Relaxed structures: TaAl

In TaAl, every Al atom was replaced by Si or Ge. Each began in the structure of TaAl, and the atoms and the lattice relaxed within its symmetry.

TaAl (I41/amd), relaxed in optB86b-vdW (VASP):
{"group": "I4_1/amd", "origin": 2, "cell": {"a": 3.933, "c": 8.631}, "sites": [["Al", "4b", 0, 0.25, 0.375], ["Ta", "4a", 0, 0.25, 0.875]]}

TaAl (I41/amd), relaxed in mBEEF (VASP):
{"group": "I4_1/amd", "origin": 2, "cell": {"a": 3.901, "c": 8.528}, "sites": [["Al", "4b", 0, 0.25, 0.375], ["Ta", "4a", 0, 0.25, 0.875]]}

TaSi (I41/amd), unstable to distortion according to a learned potential, relaxed in r2SCAN (our DFT code):
{"group": "I4_1/amd", "origin": 2, "cell": {"a": 3.788, "c": 8.542}, "sites": [["Si", "4b", 0, 0.25, 0.375], ["Ta", "4a", 0, 0.25, 0.875]]}

TaSi (I41/amd), unstable to distortion according to a learned potential, relaxed in PBEsol (our DFT code):
{"group": "I4_1/amd", "origin": 2, "cell": {"a": 3.779, "c": 8.508}, "sites": [["Si", "4a", 0, 0.25, 0.875], ["Ta", "4b", 0, 0.25, 0.375]]}

TaSi (I41/amd), unstable to distortion according to a learned potential, relaxed in optB86b-vdW (VASP):
{"group": "I4_1/amd", "origin": 2, "cell": {"a": 3.802, "c": 8.573}, "sites": [["Si", "4a", 0, 0.25, 0.875], ["Ta", "4b", 0, 0.25, 0.375]]}

TaSi (I41/amd), unstable to distortion according to a learned potential, relaxed in mBEEF (VASP):
{"group": "I4_1/amd", "origin": 2, "cell": {"a": 3.763, "c": 8.453}, "sites": [["Si", "4b", 0, 0.25, 0.375], ["Ta", "4a", 0, 0.25, 0.875]]}

TaGe (I41/amd), unstable to distortion according to a learned potential, relaxed in r2SCAN (our DFT code):
{"group": "I4_1/amd", "origin": 2, "cell": {"a": 3.867, "c": 8.826}, "sites": [["Ge", "4a", 0, 0.25, 0.875], ["Ta", "4b", 0, 0.25, 0.375]]}

TaGe (I41/amd), unstable to distortion according to a learned potential, relaxed in PBEsol (our DFT code):
{"group": "I4_1/amd", "origin": 2, "cell": {"a": 3.852, "c": 8.769}, "sites": [["Ge", "4b", 0, 0.25, 0.375], ["Ta", "4a", 0, 0.25, 0.875]]}

TaGe (I41/amd), unstable to distortion according to a learned potential, relaxed in optB86b-vdW (VASP):
{"group": "I4_1/amd", "origin": 2, "cell": {"a": 3.89, "c": 8.855}, "sites": [["Ge", "4b", 0, 0.25, 0.375], ["Ta", "4a", 0, 0.25, 0.875]]}

TaGe (I41/amd), unstable to distortion according to a learned potential, relaxed in mBEEF (VASP):
{"group": "I4_1/amd", "origin": 2, "cell": {"a": 3.825, "c": 8.744}, "sites": [["Ge", "4b", 0, 0.25, 0.375], ["Ta", "4a", 0, 0.25, 0.875]]}

TaSi (I41/amd), held on the lattice of TaAl, relaxed in r2SCAN (our DFT code):
{"group": "I4_1/amd", "origin": 2, "cell": {"a": 3.93, "c": 8.625}, "sites": [["Si", "4b", 0, 0.25, 0.375], ["Ta", "4a", 0, 0.25, 0.875]]}

TaSi (I41/amd), held on the lattice of TaAl, relaxed in PBEsol (our DFT code):
{"group": "I4_1/amd", "origin": 2, "cell": {"a": 3.914, "c": 8.59}, "sites": [["Si", "4b", 0, 0.25, 0.375], ["Ta", "4a", 0, 0.25, 0.875]]}

TaSi (I41/amd), held on the lattice of TaAl, relaxed in optB86b-vdW (VASP):
{"group": "I4_1/amd", "origin": 2, "cell": {"a": 3.933, "c": 8.631}, "sites": [["Si", "4a", 0, 0.25, 0.875], ["Ta", "4b", 0, 0.25, 0.375]]}

TaSi (I41/amd), held on the lattice of TaAl, relaxed in mBEEF (VASP):
{"group": "I4_1/amd", "origin": 2, "cell": {"a": 3.901, "c": 8.528}, "sites": [["Si", "4b", 0, 0.25, 0.375], ["Ta", "4a", 0, 0.25, 0.875]]}
